Orthorhombic Mn2RuPtP2 from first principles

The starting structure is that of MnCoP (Pnma), with Co replaced by equal parts of Ru and Pt in one ordered arrangement.

Method
The geometry is from PBEsol (420 eV cutoff) under symmetry constraints. Single-point runs followed with r2SCAN. Values from the machine-learned potential PET-OMat-S follow a separate relaxation.

Computing times, on virtual CPUs of a shared Intel Xeon (Granite Rapids) server
Method | k-points | One run
PBEsol | 9×5×4 | 2.4 min on 4 CPUs
r2SCAN | 9×5×4 | 6.9 min on 2 CPUs
PET-OMat-S | n/a | under 1 s on 1 CPU
One run is the wall time to compute the 12-atom cell from scratch, at fixed geometry with those k-points, plus any analysis of its bands, orbitals and charges, which differs between methods.

The formation energy's elemental references include antiferromagnetic fcc Mn and orthorhombic P. Bulk Mn2RuPtP2 was computed with parallel spins. At its relaxed geometry under PBEsol, the lower of two antiparallel starts ends about 30 meV per magnetic atom higher, and no other order was tried.

Structure
data_Mn2RuPtP2
_symmetry_space_group_name_H-M 'Pmn21'
_symmetry_Int_Tables_number 31
_cell_length_a 3.631
_cell_length_b 6.098
_cell_length_c 7.083
_cell_angle_alpha 90
_cell_angle_beta 90
_cell_angle_gamma 90
loop_
_atom_site_label
_atom_site_fract_x
_atom_site_fract_y
_atom_site_fract_z
P1 0 0.0066 0.1197
P2 0 0.4895 0.3802
Mn1 0 0.7232 0.6596
Mn2 0 0.2205 0.8339
Ru1 0 0.1029 0.4304
Pt1 0 0.6029 0.0762

Properties
Formation energy (eV/atom): PBEsol gives −0.476, PET-OMat-S gives −0.459
Spin moment per atom (μB): PBEsol gives 1.01, r2SCAN gives 1.07
Volume per atom (Å³): PBEsol gives 13.07, PET-OMat-S gives 13.58
Bulk modulus (GPa): PBEsol gives 204, PET-OMat-S gives 132

It has no band gap in PBEsol, and the states at the Fermi level are mainly Mn d and Ru d.

Stability
At 0 K, PET-OMat-S finds no imaginary vibration in a supercell of 48 atoms.